Relaxed structures: Mo4C3

Superlattices of Mo4C3 and Nb4C3 were built with (0001) interfaces. Each has n planes of Mo and then n of Nb, and n was varied. Each stands free: its atoms and lattice relaxed, so the two kinds of layer share one in-plane lattice. The two pure crystals are given unstrained, in the same structure.

Mo4C3 (R-3m), relaxed in LDA (our DFT code):
{"group": "R-3m", "cell": {"a": 3.056, "c": 28.596}, "sites": [["C", "3a", 0, 0, 0], ["C", "6c", 0, 0, 0.4224], ["Mo", "6c", 0, 0, 0.1246], ["Mo", "6c", 0, 0, 0.288]]}

Mo4C3 (R-3m), relaxed in HSE12 (our DFT code):
{"group": "R-3m", "cell": {"a": 3.07, "c": 28.681}, "sites": [["C", "3a", 0, 0, 0], ["C", "6c", 0, 0, 0.4226], ["Mo", "6c", 0, 0, 0.1236], ["Mo", "6c", 0, 0, 0.2877]]}

Nb2Mo2C3 (R-3m), 2 + 2 superlattice, relaxed in r2SCAN (our DFT code):
{"group": "R-3m", "cell": {"a": 3.129, "c": 29.705}, "sites": [["C", "3a", 0, 0, 0], ["C", "6c", 0, 0, 0.4187], ["Mo", "6c", 0, 0, 0.289], ["Nb", "6c", 0, 0, 0.1237]]}

Nb2Mo2C3 (R-3m), 2 + 2 superlattice, relaxed in PBEsol (VASP):
{"group": "R-3m", "cell": {"a": 3.107, "c": 29.502}, "sites": [["C", "3a", 0, 0, 0], ["C", "6c", 0, 0, 0.4188], ["Mo", "6c", 0, 0, 0.2891], ["Nb", "6c", 0, 0, 0.1238]]}

Nb2Mo2C3 (R-3m), 2 + 2 superlattice, relaxed in LDA (our DFT code):
{"group": "R-3m", "cell": {"a": 3.091, "c": 29.338}, "sites": [["C", "3a", 0, 0, 0], ["C", "6c", 0, 0, 0.4187], ["Mo", "6c", 0, 0, 0.2891], ["Nb", "6c", 0, 0, 0.1238]]}

Nb2Mo2C3 (R-3m), 2 + 2 superlattice, relaxed in HSE12 (our DFT code):
{"group": "R-3m", "cell": {"a": 3.1, "c": 29.542}, "sites": [["C", "3a", 0, 0, 0], ["C", "6c", 0, 0, 0.4186], ["Mo", "6c", 0, 0, 0.2889], ["Nb", "6c", 0, 0, 0.1235]]}

Nb2Mo2C3 (R-3m), 2 + 2 superlattice, relaxed in HSE06 (our DFT code):
{"group": "R-3m", "cell": {"a": 3.105, "c": 29.574}, "sites": [["C", "3a", 0, 0, 0], ["C", "6c", 0, 0, 0.4186], ["Mo", "6c", 0, 0, 0.2889], ["Nb", "6c", 0, 0, 0.1235]]}

Nb2Mo2C3 (R3m), 4 + 4 superlattice, relaxed in PBEsol (VASP):
{"group": "R3m", "cell": {"a": 3.102, "c": 58.95}, "sites": [["C", "3a", 0, 0, 0.0015], ["C", "3a", 0, 0, 0.2098], ["C", "3a", 0, 0, 0.2918], ["C", "3a", 0, 0, 0.4984], ["C", "3a", 0, 0, 0.7113], ["C", "3a", 0, 0, 0.7871], ["Mo", "3a", 0, 0, 0.0617], ["Mo", "3a", 0, 0, 0.357], ["Mo", "3a", 0, 0, 0.4358], ["Mo", "3a", 0, 0, 0.646], ["Nb", "3a", 0, 0, 0.1427], ["Nb", "3a", 0, 0, 0.5632], ["Nb", "3a", 0, 0, 0.8545], ["Nb", "3a", 0, 0, 0.9392]]}

Nb2Mo2C3 (R3m), 4 + 4 superlattice, relaxed in LDA (our DFT code):
{"group": "R3m", "cell": {"a": 3.086, "c": 58.616}, "sites": [["C", "3a", 0, 0, 0.213], ["C", "3a", 0, 0, 0.2887], ["C", "3a", 0, 0, 0.5016], ["C", "3a", 0, 0, 0.7082], ["C", "3a", 0, 0, 0.7901], ["C", "3a", 0, 0, 0.9985], ["Mo", "3a", 0, 0, 0.354], ["Mo", "3a", 0, 0, 0.5643], ["Mo", "3a", 0, 0, 0.643], ["Mo", "3a", 0, 0, 0.9383], ["Nb", "3a", 0, 0, 0.0607], ["Nb", "3a", 0, 0, 0.1455], ["Nb", "3a", 0, 0, 0.4368], ["Nb", "3a", 0, 0, 0.8573]]}

Nb2Mo2C3 (R3m), 4 + 4 superlattice, relaxed in HSE06 (our DFT code):
{"group": "R3m", "cell": {"a": 3.103, "c": 58.958}, "sites": [["C", "3a", 0, 0, 0.0016], ["C", "3a", 0, 0, 0.2098], ["C", "3a", 0, 0, 0.2919], ["C", "3a", 0, 0, 0.4984], ["C", "3a", 0, 0, 0.7113], ["C", "3a", 0, 0, 0.7871], ["Mo", "3a", 0, 0, 0.0613], ["Mo", "3a", 0, 0, 0.357], ["Mo", "3a", 0, 0, 0.4359], ["Mo", "3a", 0, 0, 0.646], ["Nb", "3a", 0, 0, 0.1426], ["Nb", "3a", 0, 0, 0.5631], ["Nb", "3a", 0, 0, 0.8546], ["Nb", "3a", 0, 0, 0.9394]]}

Nb4C3 (R-3m), relaxed in r2SCAN (our DFT code):
{"group": "R-3m", "cell": {"a": 3.152, "c": 30.49}, "sites": [["C", "3a", 0, 0, 0], ["C", "6c", 0, 0, 0.4198], ["Nb", "6c", 0, 0, 0.1253], ["Nb", "6c", 0, 0, 0.2897]]}

Nb4C3 (R-3m), relaxed in LDA (our DFT code):
{"group": "R-3m", "cell": {"a": 3.112, "c": 30.112}, "sites": [["C", "3a", 0, 0, 0], ["C", "6c", 0, 0, 0.4199], ["Nb", "6c", 0, 0, 0.1254], ["Nb", "6c", 0, 0, 0.2897]]}

Nb4C3 (R-3m), relaxed in HSE12 (our DFT code):
{"group": "R-3m", "cell": {"a": 3.127, "c": 30.314}, "sites": [["C", "3a", 0, 0, 0], ["C", "6c", 0, 0, 0.4196], ["Nb", "6c", 0, 0, 0.1252], ["Nb", "6c", 0, 0, 0.2897]]}
